Relaxed structures: MoVS2Te2

In MoVS2Te2, one Mo atom in 4 was replaced by Al or In. All runs used one cell of 24 atoms, in which the atoms and the lattice relaxed.

MoVS2Te2 (P-6m2), spin-polarized, relaxed in PBE+D3(BJ) (VASP):
{"group": "P-6m2", "cell": {"a": 3.272, "c": 12.976}, "sites": [["Mo", "1b", 0, 0, 0.5], ["S", "2h", "1/3", "2/3", 0.3823], ["Te", "2g", 0, 0, 0.1444], ["V", "1c", "1/3", "2/3", 0]]}

Al substituting for Mo in MoVS2Te2 (P-6m2), 1 in 4, spin-polarized, relaxed in PBE+D3(BJ) (VASP):
{"group": "P-6m2", "cell": {"a": 6.642, "c": 12.677}, "sites": [["Al", "1b", 0, 0, 0.5], ["Mo", "3k", 0.0007, 0.5004, 0.5], ["S", "2i", "2/3", "1/3", 0.382], ["S", "6n", 0.1673, 0.3347, 0.3825], ["Te", "2g", 0, 0, 0.1464], ["Te", "6n", 0.5, 0, 0.1472], ["V", "1e", "2/3", "1/3", 0], ["V", "3j", 0.167, 0.334, 0]]}

In substituting for Mo in MoVS2Te2 (P-6m2), 1 in 4, spin-polarized, relaxed in PBE+D3(BJ) (VASP):
{"group": "P-6m2", "cell": {"a": 6.777, "c": 12.543}, "sites": [["In", "1b", 0, 0, 0.5], ["Mo", "3k", 0.0072, 0.5036, 0.5], ["S", "2i", "2/3", "1/3", 0.3835], ["S", "6n", 0.1781, 0.3563, 0.3769], ["Te", "2g", 0, 0, 0.1454], ["Te", "6n", 0.5002, 0.0003, 0.1448], ["V", "1e", "2/3", "1/3", 0], ["V", "3j", 0.1663, 0.3325, 0]]}
